Crystal record: WPt5 (P-62m)

This crystal was modelled from MoNi5 (P-62m) by replacing Ni by Pt, then replacing Mo by W.

r2SCAN: meta-GGA DFT (VASP), gave the structure
PET-OMAD-S: machine-learned potential, relaxed for itself

Computing times, on virtual CPUs of a shared Intel Xeon server
Method | k-points | One run
r2SCAN (VASP) | 9×9×8 | 3.1 min on 1 CPU
SCAN (VASP) | 9×9×8 | 4.4 min on 1 CPU
r2SCAN-L (VASP) | 9×9×8 | 98 s on 1 CPU
PET-OMAD-S | n/a | under 1 s on 1 CPU
One run is the wall time to compute the 6-atom cell from scratch, at fixed geometry with those k-points, plus any analysis of its bands, orbitals and charges, which differs between methods.

The density of states is a broadened average over interpolated bands, and can be 20% or more from the value at the Fermi level itself.

The crystal is hexagonal (P-62m). Its primitive cell in POSCAR format:
WPt5
1.0
4.822 0 0
-2.411 4.1759 0
0 0 4.5619
Pt W
5 1
Direct
0.6667 0.3333 0
0.3333 0.6667 0
0 0.6723 0.5
0.6723 0 0.5
0.3277 0.3277 0.5
0 0 0

Formation energy (eV/atom): r2SCAN gives −0.174, PET-OMAD-S gives −0.211
Volume per atom (Å³): r2SCAN gives 15.31, PET-OMAD-S gives 14.97
Bulk modulus (GPa): PET-OMAD-S gives 277
Density of states at E_F (states/eV per atom): r2SCAN gives 1.03

It has no band gap in r2SCAN, and the states at the Fermi level are mainly Pt d.

At 0 K, PET-OMAD-S finds no imaginary vibration in a supercell of 48 atoms.